Tetragonal Mn2Co5Ni from first principles

Mn2Co5Ni was built from Fe2Co5Ni (P4/mmm; itself made from FeCo3 by substitution) by replacing Fe by Mn. The last PBEsol run on this cell left a force of 0.13 eV/Å, so it isn't at rest in the electronic state that this run found.

The geometry is from PBEsol (VASP, 500 eV cutoff) under symmetry constraints. Values from the machine-learned potential PET-OMat-S follow a separate relaxation.

Computing times, on virtual CPUs of a shared server
Method | k-points | One run
PBEsol (VASP) | 14×14×3 | 3.1 min on 12 CPUs
PET-OMat-S | n/a | under 1 s on 1 CPU
One run is the wall time to compute the 8-atom cell from scratch, at fixed geometry with those k-points, plus any analysis of its bands, orbitals and charges, which differs between methods.

The formation energy's elemental references include antiferromagnetic fcc Mn. The spins were started parallel, and another order may lie lower.

{"space_group": "P4/mmm (No. 123)", "abc_angstrom": [2.421, 2.421, 13.779], "angles": [90, 90, 90], "sites": [["Mn", "2g", 0, 0, 0.2517], ["Co", "2h", 0.5, 0.5, 0.1264], ["Co", "1a", 0, 0, 0], ["Co", "2h", 0.5, 0.5, 0.3713], ["Ni", "1b", 0, 0, 0.5]]}

At 0 K, PET-OMat-S finds no imaginary vibration at the zone centre. In PBEsol it is unstable against its elements.

Property | Method and value
Formation energy (eV/atom) | PET-OMat-S gives 0.046
Volume per atom (Å³) | PET-OMat-S gives 10.81
Bulk modulus (GPa) | PET-OMat-S gives 115